Relaxed structures: Ca3NBi

In Ca3NBi, a fraction x of the Bi atoms was replaced by Sb. Every composition used one cell of 10 atoms with 2 of these sites, and the atoms and the lattice relaxed.

Ca3NBi (Pm-3m), relaxed in optB88-vdW (CP2K):
{"group": "Pm-3m", "cell": {"a": 4.913}, "sites": [["Bi", "1a", 0, 0, 0], ["Ca", "3c", 0, 0.5, 0.5], ["N", "1b", 0.5, 0.5, 0.5]]}

Ca6N2BiSb (Fm-3m), relaxed in r2SCAN (VASP):
{"group": "Fm-3m", "cell": {"a": 9.752}, "sites": [["Bi", "4b", 0, 0, 0.5], ["Ca", "24d", 0, 0.25, 0.25], ["N", "8c", 0.25, 0.25, 0.25], ["Sb", "4a", 0, 0, 0]]}

Ca6N2BiSb (Fm-3m), relaxed in optB88-vdW (CP2K):
{"group": "Fm-3m", "cell": {"a": 9.773}, "sites": [["Bi", "4b", 0, 0, 0.5], ["Ca", "24d", 0, 0.25, 0.25], ["N", "8c", 0.25, 0.25, 0.25], ["Sb", "4a", 0, 0, 0]]}

Ca3NSb (Pm-3m), relaxed in PBE (VASP):
{"group": "Pm-3m", "cell": {"a": 4.873}, "sites": [["Ca", "3c", 0, 0.5, 0.5], ["N", "1b", 0.5, 0.5, 0.5], ["Sb", "1a", 0, 0, 0]]}

Ca3NSb (Pm-3m), relaxed in optB88-vdW (CP2K):
{"group": "Pm-3m", "cell": {"a": 4.86}, "sites": [["Ca", "3c", 0, 0.5, 0.5], ["N", "1b", 0.5, 0.5, 0.5], ["Sb", "1a", 0, 0, 0]]}
